Computed properties of Cd3Ge2MgO6 (P4mm)

Cd3Ge2MgO6 was derived from Cd3Sn2ZnO6 (P4mm; itself made from SnO by substitution) by replacing Zn by Mg, then replacing Sn by Ge.

Method
VASP relaxed the cell in rVV10, with PBE PAW potentials (O, Mg, Ge_d, Cd), a 520 eV cutoff, Gaussian smearing of 0.1 eV. That geometry also served for LAK (VASP).

Computing times, on virtual CPUs of a shared Intel Xeon (Granite Rapids) server
Method | k-points | One run
rVV10 (VASP) | 8×8×3 | 2.3 min on 4 CPUs
LAK (VASP) | 8×8×3 | 9.3 min on 2 CPUs
One run is the wall time to compute the 12-atom cell from scratch, at fixed geometry with those k-points, plus any analysis of its bands, orbitals and charges, which differs between methods.

A machine-learned potential finds that this structure, once disturbed, distorts and gains at least 304 meV per atom. The density of states is a broadened average over interpolated bands, and can be 20% or more from the value at the Fermi level itself. The orbitals' densities at the program's own Fermi level add up to more than the rVV10 density of states. Two such values in three are over 10% too low, and some by half. The geometry comes from the rVV10 functional, which tends to make lattice constants too large, by up to about 3%.

Structure
data_Cd3Ge2MgO6
_symmetry_space_group_name_H-M 'P4mm'
_symmetry_Int_Tables_number 99
_cell_length_a 4.113
_cell_length_b 4.113
_cell_length_c 10.766
_cell_angle_alpha 90
_cell_angle_beta 90
_cell_angle_gamma 90
loop_
_atom_site_label
_atom_site_fract_x
_atom_site_fract_y
_atom_site_fract_z
O1 0 0.5 0.9904
O2 0 0.5 0.3327
O3 0 0.5 0.6589
Mg1 0.5 0.5 0.63
Cd1 0 0 0.0716
Cd2 0 0 0.7451
Cd3 0.5 0.5 0.9168
Ge1 0.5 0.5 0.2548
Ge2 0 0 0.4177

Properties
Method | Formation energy (eV/atom) | Volume per atom (Å³) | Density of states within 0.4 eV of E_F (states/eV per atom)
rVV10 | −1.141 | 15.18 | 0.10
LAK | n/a | n/a | 0.06

It has no band gap in rVV10, and the states at the Fermi level are mainly O p.